Relaxed structures: FeNbO4

In FeNbO4, every Nb atom was replaced by V, Sb or Ta. Each began in the structure of FeNbO4, and the atoms and the lattice relaxed within its symmetry.

FeSbO4 (F222), spin-polarized, relaxed in PBE:
{"group": "F222", "cell": {"a": 5.53, "b": 5.532, "c": 10.049}, "sites": [["Fe", "4a", 0, 0, 0], ["O", "8g", 0, 0, 0.2076], ["O", "8h", 0.25, 0.25, 0.0515], ["Sb", "4c", 0.25, 0.25, 0.25]]}

FeTaO4 (F222), spin-polarized, relaxed in PBE:
{"group": "F222", "cell": {"a": 5.474, "b": 5.475, "c": 10.089}, "sites": [["Fe", "4a", 0, 0, 0], ["O", "8g", 0, 0, 0.2134], ["O", "8h", 0.25, 0.25, 0.0503], ["Ta", "4c", 0.25, 0.25, 0.25]]}

FeVO4 (F222), held on the lattice of FeNbO4, spin-polarized, relaxed in PBE:
{"group": "F222", "cell": {"a": 5.465, "b": 5.466, "c": 10.083}, "sites": [["Fe", "4a", 0, 0, 0], ["O", "8g", 0, 0, 0.2173], ["O", "8h", 0.25, 0.25, 0.0618], ["V", "4c", 0.25, 0.25, 0.25]]}
